Relaxed structures: NiSeS

The amount of N in a sheet of NiSeS was varied, by putting it in place of one S atom in cells of 24 and 12 atoms. In each cell the atoms and the in-plane lattice relaxed.

A sheet of NiSeS, relaxed in r2SCAN (our DFT code) (doubtful):
6
Lattice="3.4508 0 0 -1.7254 2.9885 0 0 0 20.1343" pbc="T T F"
Se 1.725 0.996 6.415
Ni 0 0 7.708
S 0 1.992 8.824
S 0 1.992 11.31
Ni 1.725 0.996 12.426
Se 0 0 13.719

A sheet of NiSeS, relaxed in PBEsol (our DFT code):
6
Lattice="3.4415 0 0 -1.7208 2.9804 0 0 0 20.1343" pbc="T T F"
Se 1.721 0.993 6.54
Ni 0 0 7.825
S 0 1.987 8.905
S 0 1.987 11.229
Ni 1.721 0.993 12.309
Se 0 0 13.594

A sheet of NiSeS, relaxed in LDA (CP2K):
6
Lattice="3.412 0 0 -1.706 2.9548 0 0 0 20.1343" pbc="T T F"
Se 1.706 0.985 6.566
Ni 0 0 7.863
S 0 1.97 8.924
S 0 1.97 11.21
Ni 1.706 0.985 12.271
Se 0 0 13.569

N substituting for S in a sheet of NiSeS, 12.5% N, relaxed in r2SCAN (our DFT code):
24
Lattice="6.9051 0 0 -3.4526 5.98 0 0 0 20.1343" pbc="T T F"
Se 3.453 3.987 6.496
Se 1.654 1.038 6.633
Se 5.251 1.038 6.633
Se 0 3.903 6.633
Ni 3.453 0 7.83
Ni 1.748 3.002 7.907
Ni 5.157 3.002 7.907
Ni 3.453 5.955 7.907
S 3.453 1.995 8.936
S -1.728 4.982 8.936
S 1.728 4.982 8.936
S 0 1.993 9.443
N 0 1.993 11.09
S 3.453 2.008 11.153
S -1.739 4.976 11.153
S 1.739 4.976 11.153
Ni 1.662 1.034 12.181
Ni 5.243 1.034 12.181
Ni 0 3.913 12.181
Ni 3.453 3.987 12.297
Se 3.453 0 13.459
Se 0 0.058 13.522
Se -1.676 2.961 13.522
Se 1.676 2.961 13.522

N substituting for S in a sheet of NiSeS, 12.5% N, relaxed in PBEsol (our DFT code):
24
Lattice="6.837 0 0 -3.4185 5.921 0 0 0 20.1343" pbc="T T F"
Se 3.418 3.947 6.555
Se 1.632 1.032 6.662
Se 5.205 1.032 6.662
Se 0 3.858 6.662
Ni 3.418 0 7.864
Ni 1.721 2.967 7.962
Ni 5.116 2.967 7.962
Ni 3.418 5.907 7.962
S 3.418 1.97 8.949
S -1.706 4.936 8.949
S 1.706 4.936 8.949
S 0 1.974 9.411
N 0 1.974 11.07
S 3.418 1.987 11.153
S -1.721 4.927 11.153
S 1.721 4.927 11.153
Ni 1.633 1.031 12.129
Ni 5.204 1.031 12.129
Ni 0 3.859 12.129
Ni 3.418 3.947 12.264
Se 3.418 0 13.4
Se 0 0.063 13.494
Se -1.655 2.929 13.494
Se 1.655 2.929 13.494

N substituting for S in a sheet of NiSeS, 12.5% N, relaxed in OFR2 (VASP):
24
Lattice="6.8595 0 0 -3.4297 5.9405 0 0 0 20.1343" pbc="T T F"
Se 3.43 3.96 6.489
Se 1.642 1.032 6.619
Se 5.218 1.032 6.619
Se 0 3.876 6.619
Ni 3.43 0 7.816
Ni 1.735 2.982 7.895
Ni 5.124 2.982 7.895
Ni 3.43 5.917 7.895
S 3.43 1.98 8.913
S -1.715 4.95 8.913
S 1.715 4.95 8.913
S 0 1.98 9.453
N 0 1.98 11.135
S 3.43 1.997 11.174
S -1.729 4.942 11.174
S 1.729 4.942 11.174
Ni 1.646 1.03 12.184
Ni 5.213 1.03 12.184
Ni 0 3.881 12.184
Ni 3.43 3.96 12.31
Se 3.43 0 13.457
Se 0 0.058 13.533
Se -1.664 2.941 13.533
Se 1.664 2.941 13.533

N substituting for S in a sheet of NiSeS, 12.5% N, relaxed in SCAN+rVV10 (VASP):
24
Lattice="6.8532 0 0 -3.4266 5.935 0 0 0 20.1343" pbc="T T F"
Se 3.427 3.957 6.499
Se 1.64 1.031 6.631
Se 5.213 1.031 6.631
Se 0 3.872 6.631
Ni 3.427 0 7.823
Ni 1.731 2.978 7.905
Ni 5.122 2.978 7.905
Ni 3.427 5.914 7.905
S 3.427 1.978 8.927
S -1.713 4.946 8.927
S 1.713 4.946 8.927
S 0 1.978 9.46
N 0 1.978 11.11
S 3.427 1.994 11.157
S -1.727 4.938 11.157
S 1.727 4.938 11.157
Ni 1.641 1.031 12.178
Ni 5.213 1.031 12.178
Ni 0 3.873 12.178
Ni 3.427 3.957 12.301
Se 3.427 0 13.443
Se 0 0.054 13.527
Se -1.666 2.94 13.527
Se 1.666 2.94 13.527

N substituting for S in a sheet of NiSeS, 12.5% N, relaxed in HSE06 (our DFT code):
24
Lattice="6.8852 0 0 -3.4426 5.9628 0 0 0 20.1343" pbc="T T F"
Se 3.443 3.975 6.48
Se 1.64 1.041 6.652
Se 5.246 1.041 6.652
Se 0 3.881 6.652
Ni 3.443 0 7.812
Ni 1.752 2.999 7.898
Ni 5.134 2.999 7.898
Ni 3.443 5.928 7.898
S 3.443 1.982 8.922
S -1.716 4.972 8.922
S 1.716 4.972 8.922
S 0 1.988 9.459
N 0 1.988 11.088
S 3.443 2.013 11.165
S -1.743 4.956 11.165
S 1.743 4.956 11.165
Ni 1.669 1.024 12.185
Ni 5.216 1.024 12.185
Ni 0 3.915 12.185
Ni 3.443 3.975 12.327
Se 3.443 0 13.452
Se 0 0.074 13.508
Se -1.657 2.944 13.508
Se 1.657 2.944 13.508

N substituting for S in a sheet of NiSeS, 12.5% N, relaxed in LDA (CP2K):
24
Lattice="6.7612 0 0 -3.3806 5.8554 0 0 0 20.1343" pbc="T T F"
Se 3.381 3.904 6.59
Se 1.618 1.018 6.677
Se 5.143 1.018 6.677
Se 0 3.82 6.677
Ni 3.381 0 7.914
Ni 0 0.003 8.013
Ni -1.688 2.926 8.013
Ni 1.688 2.926 8.013
S 3.381 1.951 8.976
S -1.69 4.88 8.976
S 1.69 4.88 8.976
S 0 1.952 9.397
N 0 1.952 11.065
S 3.381 1.961 11.129
S -1.699 4.875 11.129
S 1.699 4.875 11.129
Ni 1.59 1.034 12.08
Ni 5.171 1.034 12.08
Ni 0 3.788 12.08
Ni 3.381 3.904 12.214
Se 3.381 0 13.36
Se 0 0.053 13.483
Se -1.644 2.901 13.483
Se 1.644 2.901 13.483

N substituting for S in a sheet of NiSeS, 25% N, relaxed in r2SCAN (our DFT code) (doubtful):
12
Lattice="0 5.9837 0 -3.3793 0 0 0 0 20.1343" pbc="T T F"
Se 0 3.693 6.643
Se -1.69 0.937 6.718
Ni 0 5.806 7.891
Ni -1.69 2.836 8.106
S -1.69 4.865 8.96
S 0 1.932 9.415
N 0 2.114 11.047
S -1.69 5.112 11.073
Ni -1.69 1.251 12.022
Ni 0 4.045 12.13
Se 0 0.219 13.344
Se -1.69 3.093 13.458

N substituting for S in a sheet of NiSeS, 25% N, relaxed in PBEsol (our DFT code):
12
Lattice="0 5.8542 0 -3.3676 0 0 0 0 20.1343" pbc="T T F"
Se -1.684 0.983 6.711
Se 0 3.663 6.672
Ni 0 5.764 7.932
Ni -1.684 2.824 8.147
S -1.684 4.833 8.969
S 0 1.921 9.389
N 0 2.012 11.032
S -1.684 4.944 11.097
Ni -1.684 1.168 11.975
Ni 0 3.884 12.106
Se 0 0.175 13.323
Se -1.684 2.954 13.452

N substituting for S in a sheet of NiSeS, 25% N, relaxed in SCAN+rVV10 (VASP):
12
Lattice="0 5.9498 0 -3.3484 0 0 0 0 20.1343" pbc="T T F"
Se -1.674 0.923 6.723
Se 0 3.647 6.653
Ni 0 5.756 7.884
Ni -1.674 2.804 8.124
S -1.674 4.827 8.96
S 0 1.914 9.428
N 0 2.127 11.052
S -1.674 5.101 11.061
Ni -1.674 1.266 12.013
Ni 0 4.021 12.117
Se 0 0.219 13.326
Se -1.674 3.093 13.464

N substituting for S in a sheet of NiSeS, 25% N, relaxed in HSE06 (our DFT code) (doubtful: this method may have relaxed the cell to another structure than the given one):
12
Lattice="0 6.0893 0 -3.3243 0 0 0 0 20.1343" pbc="T T F"
Se 0 3.391 6.667
Se -1.662 0.765 6.791
Ni 0 5.665 7.842
Ni -1.662 2.68 8.194
S -1.662 4.752 8.933
S 0 1.923 9.535
S -1.662 5.278 10.935
N 0 2.355 11.104
Ni 0 4.256 12.035
Ni -1.662 1.564 12.05
Se 0 0.409 13.224
Se -1.662 3.497 13.496

N substituting for S in a sheet of NiSeS, 25% N, relaxed in LDA (CP2K):
12
Lattice="0 5.7667 0 -3.3309 0 0 0 0 20.1343" pbc="T T F"
Se -1.665 0.993 6.711
Se 0 3.68 6.691
Ni 0 5.757 8.029
Ni -1.665 2.805 8.177
S -1.665 4.783 9.006
S 0 1.911 9.369
N 0 1.954 11.011
S -1.665 4.837 11.082
Ni -1.665 1.127 11.929
Ni 0 3.754 12.046
Se 0 0.123 13.305
Se -1.665 2.877 13.45
